Relaxed structures: InGa2Sb3

Films of InGa2Sb3 with (100) faces were cut to different thicknesses. Each has the bulk's composition, and bare surfaces. Indices refer to the conventional cell of the ordered crystal (Imm2). On the cubic axes of the simpler crystal in which Ga and In aren't told apart, (100) is of the type {110}. The in-plane lattice was held at the bulk's, and all atoms relaxed.

The (100) surface of InGa2Sb3 (Imm2), 4.4 Å film, relaxed in PBEsol (VASP):
12
Lattice="13.2514 0 0 0 6.251 0 0 0 15.2083" pbc="T T F"
Sb 6.626 4.309 6.208
Sb 2.331 4.512 6.192
Sb 10.92 4.512 6.192
In 0 3.39 7.299
Ga 4.426 3.358 7.316
Ga 8.825 3.358 7.316
Ga 2.2 0.233 7.892
Ga 11.052 0.233 7.892
In 6.626 0.265 7.909
Sb 0 1.184 9
Sb 4.295 1.387 9.016
Sb 8.957 1.387 9.016

The (100) surface of InGa2Sb3 (Imm2), 6.6 Å film, relaxed in PBEsol (VASP):
18
Lattice="13.2514 0 0 0 6.251 0 0 0 17.4165" pbc="T T F"
Sb 6.626 4.579 6.161
Sb 2.35 4.814 6.27
Sb 10.902 4.814 6.27
In 0 3.388 6.907
Ga 4.441 3.366 6.981
Ga 8.81 3.366 6.981
Sb 0 1.204 8.708
Sb 4.337 1.361 8.708
Sb 8.914 1.361 8.708
Ga 2.22 5.926 8.708
In 6.626 5.893 8.708
Ga 11.031 5.926 8.708
Ga 4.441 3.366 10.435
Ga 8.81 3.366 10.435
In 0 3.388 10.51
Sb 2.35 4.814 11.146
Sb 10.902 4.814 11.146
Sb 6.626 4.579 11.256

The (100) surface of InGa2Sb3 (Imm2), 8.8 Å film, relaxed in PBEsol (VASP):
24
Lattice="13.2514 0 0 0 6.251 0 0 0 19.6248" pbc="T T F"
Sb 6.626 4.556 6.14
Sb 2.352 4.805 6.228
Sb 10.899 4.805 6.228
In 0 3.467 7.019
Ga 4.435 3.431 7.079
Ga 8.816 3.431 7.079
Ga 2.233 6.074 8.566
In 6.626 6.055 8.558
Ga 11.019 6.074 8.566
Sb 0 1.266 8.745
Sb 4.331 1.459 8.817
Sb 8.92 1.459 8.817
Sb 2.295 4.584 10.807
Sb 10.957 4.584 10.807
Sb 6.626 4.392 10.88
In 0 2.93 11.067
Ga 4.393 2.948 11.058
Ga 8.859 2.948 11.058
Ga 2.19 0.305 12.546
Ga 11.061 0.305 12.546
In 6.626 0.342 12.606
Sb 4.273 1.68 13.396
Sb 8.978 1.68 13.396
Sb 0 1.431 13.485
